Relaxed structures: BiTe

The amount of Se in BiTe was varied, by putting it in place of one Te atom (site 2 of 3) in cells of 36 and 12 atoms. In each cell the atoms and the lattice relaxed.

Se substituting for Te (site 2 of 3) in BiTe (P-3m1), 5.56% Se, relaxed in PBE+D3(BJ) (Quantum ESPRESSO):
{"group": "P31m", "cell": {"a": 7.634, "c": 23.629}, "sites": [["Bi", "1a", 0, 0, 0.1236], ["Bi", "1a", 0, 0, 0.8745], ["Bi", "2b", "1/3", "2/3", 0.1237], ["Bi", "2b", "1/3", "2/3", 0.8748], ["Bi", "3c", 0, 0.3279, 0.5384], ["Bi", "3c", 0, 0.3328, 0.2925], ["Bi", "3c", 0, 0.6621, 0.4664], ["Bi", "3c", 0, 0.6756, 0.7059], ["Se", "1a", 0, 0, 0.6402], ["Te", "1a", 0, 0, 0.3664], ["Te", "2b", "1/3", "2/3", 0.3663], ["Te", "2b", "1/3", "2/3", 0.6339], ["Te", "3c", 0, 0.3333, 0.0505], ["Te", "3c", 0, 0.3385, 0.7894], ["Te", "3c", 0, 0.6663, 0.2085], ["Te", "3c", 0, 0.668, 0.9477]]}

Se substituting for Te (site 2 of 3) in BiTe (P-3m1), 16.7% Se, relaxed in PBE+D3(BJ) (Quantum ESPRESSO):
12
Lattice="-2.1943 3.8006 0 -2.1943 -3.8006 0 0 0 23.5012" pbc="T T T"
Te -2.194 -1.267 1.176
Bi 0 0 2.91
Te -2.194 1.267 4.917
Bi -2.194 -1.267 6.929
Te 0 0 8.669
Bi -2.194 1.267 11.093
Bi -2.194 -1.267 12.794
Se 0 0 14.989
Bi -2.194 1.267 16.452
Te -2.194 -1.267 18.428
Bi 0 0 20.463
Te -2.194 1.267 22.187
